Relaxed structures: B2NP

Films of B2NP with (11-20) faces were cut to different thicknesses. Each has the bulk's composition, and bare surfaces. Indices refer to the conventional cell of the ordered crystal (R3m). The in-plane lattice was held at the bulk's, and all atoms relaxed.

The (11-20) surface of B2NP (R3m), 10.2 Å film, relaxed in PBE (Quantum ESPRESSO):
28
Lattice="5.108 0.0001 0 -1.6624 4.7655 0 0 0 21.7427" pbc="T T F"
P 4.266 0.521 6.091
B -0.494 2.308 6.693
N 0.763 3.065 6.917
B 0.912 4.57 7.032
B 0.134 0.106 7.826
P 3.391 3.007 7.887
N 1.651 0.603 8.034
B 1.57 2.366 8.061
P 4.255 0.621 9.369
B -0.675 2.479 9.404
N 0.822 2.968 9.507
B 0.722 4.733 9.507
B 0.155 0.087 10.871
N 1.663 0.575 10.871
B 1.527 2.402 10.871
P 3.398 3.003 10.871
N 0.822 2.968 12.235
B 0.722 4.733 12.236
B -0.675 2.479 12.339
P 4.255 0.621 12.374
N 1.651 0.603 13.709
B 1.57 2.366 13.682
B 0.134 0.106 13.917
P 3.391 3.007 13.855
B 0.912 4.57 14.711
N 0.763 3.065 14.825
B -0.494 2.308 15.049
P 4.266 0.521 15.651
